Relaxed structures: BaLaCuO4

One point defect at a time was put into BaLaCuO4: O vacancy (next to 1 Cu and 1 La); Cu vacancy. The perfect cell has 35 atoms. Its lattice was held, and the atoms relaxed.

BaLaCuO4 (I4mm), relaxed in r2SCAN:
{"group": "I4mm", "cell": {"a": 3.891, "c": 12.986}, "sites": [["Ba", "2a", 0, 0, 0.0003], ["Cu", "2a", 0, 0, 0.6458], ["La", "2a", 0, 0, 0.2805], ["O", "2a", 0, 0, 0.464], ["O", "2a", 0, 0, 0.801], ["O", "4b", 0, 0.5, 0.1539]]}

A neutral O vacancy (next to 1 Cu and 1 La) in BaLaCuO4 (I4mm), 35-atom cell, relaxed in r2SCAN:
{"group": "I4", "cell": {"a": 8.7, "c": 12.986}, "sites": [["Ba", "2a", 0, 0, 0.0024], ["Ba", "8c", 0.1041, 0.3097, 0.4979], ["Cu", "2a", 0, 0, 0.3473], ["Cu", "8c", 0.101, 0.3012, 0.8539], ["La", "2a", 0, 0, 0.7357], ["La", "8c", 0.1075, 0.2979, 0.2191], ["O", "2a", 0, 0, 0.1893], ["O", "4b", 0, 0.5, 0.34], ["O", "8c", 0.0965, 0.802, 0.3483], ["O", "8c", 0.0996, 0.3067, 0.0399], ["O", "8c", 0.0999, 0.8008, 0.8519], ["O", "8c", 0.1007, 0.2791, 0.6931]]}

A neutral O vacancy (next to 1 Cu and 1 La) in BaLaCuO4 (I4mm), 35-atom cell, relaxed in PBEsol:
{"group": "I4", "cell": {"a": 8.693, "c": 12.673}, "sites": [["Ba", "2a", 0, 0, 0.0011], ["Ba", "8c", 0.1036, 0.3096, 0.4975], ["Cu", "2a", 0, 0, 0.3489], ["Cu", "8c", 0.1013, 0.3011, 0.8563], ["La", "2a", 0, 0, 0.7355], ["La", "8c", 0.1077, 0.2973, 0.2197], ["O", "2a", 0, 0, 0.1887], ["O", "4b", 0, 0.5, 0.3394], ["O", "8c", 0.0962, 0.8023, 0.3488], ["O", "8c", 0.0995, 0.8005, 0.8519], ["O", "8c", 0.0996, 0.3066, 0.0363], ["O", "8c", 0.1022, 0.2794, 0.6939]]}

A neutral Cu vacancy in BaLaCuO4 (I4mm), 35-atom cell, relaxed in r2SCAN:
{"group": "I4", "cell": {"a": 8.7, "c": 12.986}, "sites": [["Ba", "2a", 0, 0, 0.1943], ["Ba", "8c", 0.0956, 0.2897, 0.6997], ["Cu", "8c", 0.0985, 0.3015, 0.0552], ["La", "2a", 0, 0, 0.9267], ["La", "8c", 0.0935, 0.2869, 0.4222], ["O", "2a", 0, 0, 0.3865], ["O", "2a", 0, 0, 0.7601], ["O", "4b", 0, 0.5, 0.0453], ["O", "8c", 0.0969, 0.7898, 0.0462], ["O", "8c", 0.0971, 0.3005, 0.2238], ["O", "8c", 0.1046, 0.3032, 0.9029], ["O", "8c", 0.1051, 0.7874, 0.5472]]}

A neutral Cu vacancy in BaLaCuO4 (I4mm), 35-atom cell, relaxed in PBEsol:
{"group": "I4", "cell": {"a": 8.693, "c": 12.673}, "sites": [["Ba", "2a", 0, 0, 0.1937], ["Ba", "8c", 0.095, 0.2894, 0.6998], ["Cu", "8c", 0.0993, 0.3013, 0.0566], ["La", "2a", 0, 0, 0.9276], ["La", "8c", 0.093, 0.2871, 0.4211], ["O", "2a", 0, 0, 0.3866], ["O", "2a", 0, 0, 0.758], ["O", "4b", 0, 0.5, 0.045], ["O", "8c", 0.0976, 0.2999, 0.2246], ["O", "8c", 0.0976, 0.7892, 0.0464], ["O", "8c", 0.105, 0.7897, 0.5473], ["O", "8c", 0.1055, 0.3024, 0.902]]}
